Computed properties of ZnMnSb2 (P4/nmm)

This crystal was modelled from MgMnSb2 (Cmme; itself made from CaMnBi2 by substitution) by replacing Mg by Zn.

VASP relaxed the cell in PBEsol, with PBE PAW potentials (Mn_pv, Zn, Sb), a 520 eV cutoff, Gaussian smearing of 0.1 eV. A copy was also relaxed with the machine-learned potential PET-OMat-S.

Computing times, on virtual CPUs of a shared server
Method | k-points | One run
PBEsol (VASP) | 10×10×4 | 3.7 min on 4 CPUs
PET-OMat-S | n/a | under 1 s on 1 CPU
One run is the wall time to compute the 8-atom cell from scratch, at fixed geometry with those k-points, plus any analysis of its bands, orbitals and charges, which differs between methods.

A machine-learned potential finds that this structure, once disturbed, distorts and gains at least 149 meV per atom. The density of states is a broadened average over interpolated bands, and can be 20% or more from the value at the Fermi level itself. In a related crystal, the density of states at E_F still moved on a denser k-mesh. The formation energy's elemental references include antiferromagnetic fcc Mn. Bulk ZnMnSb2 was computed with one antiparallel order, which can lower its symmetry. At its relaxed geometry under PBEsol, the parallel order ends about 35 meV per magnetic atom lower, so the moment, gap and stability given are not the ground state's.

The crystal is tetragonal (P4/nmm). Its primitive cell in fractional coordinates:
a, b, c = 4.147, 4.147, 9.545 Å; α, β, γ = 90°, 90°, 90°
Zn 0.25 0.75 0.3317
Zn 0.75 0.25 0.6683
Mn 0.25 0.25 0.5
Mn 0.75 0.75 0.5
Sb 0.25 0.25 0
Sb 0.75 0.75 0
Sb 0.25 0.75 0.6906
Sb 0.75 0.25 0.3094

Method | Formation energy (eV/atom) | Volume per atom (Å³) | Density of states at E_F (states/eV per atom)
PBEsol | 0.205 | 20.52 | 0.74
PET-OMat-S | 0.164 | 21.57 | n/a

It has no band gap in PBEsol, and the states at the Fermi level are mainly Mn d and Sb p.

At 0 K, PET-OMat-S finds it unstable, with imaginary vibration at the zone centre (down to 66i cm⁻¹). In PBEsol it is unstable against its elements.